Relaxed structures: ZrCo2

In ZrCo2, one Co atom in 16 was replaced by Al, Ni or Ir. All runs used one cell of 24 atoms, in which the atoms and the lattice relaxed.

Al substituting for Co in ZrCo2 (Fd-3m), 1 in 16, spin-polarized, relaxed in PBEsol (Quantum ESPRESSO):
{"group": "R-3m", "cell": {"a": 9.714, "c": 11.693}, "sites": [["Al", "3b", 0, 0, 0.5], ["Co", "9d", 0, 0.5, 0.5], ["Co", "18f", 0, 0.25, 0], ["Co", "18h", 0.0854, 0.1708, 0.6676], ["Zr", "6c", 0, 0, 0.1234], ["Zr", "18h", 0.0067, 0.5034, 0.8747]]}

Ni substituting for Co in ZrCo2 (Fd-3m), 1 in 16, spin-polarized, relaxed in PBEsol (Quantum ESPRESSO):
{"group": "R-3m", "cell": {"a": 9.624, "c": 11.756}, "sites": [["Co", "9d", 0, 0.5, 0.5], ["Co", "18f", 0, 0.2501, 0], ["Co", "18h", 0.0834, 0.1667, 0.668], ["Ni", "3b", 0, 0, 0.5], ["Zr", "6c", 0, 0, 0.1243], ["Zr", "18h", 0.0005, 0.5002, 0.8748]]}

Ir substituting for Co in ZrCo2 (Fd-3m), 1 in 16, spin-polarized, relaxed in PBEsol (Quantum ESPRESSO):
{"group": "R-3m", "cell": {"a": 9.638, "c": 11.892}, "sites": [["Co", "9d", 0, 0.5, 0.5], ["Co", "18f", 0, 0.25, 0], ["Co", "18h", 0.0844, 0.1688, 0.6708], ["Ir", "3b", 0, 0, 0.5], ["Zr", "6c", 0, 0, 0.1234], ["Zr", "18h", 0.0035, 0.5017, 0.8752]]}
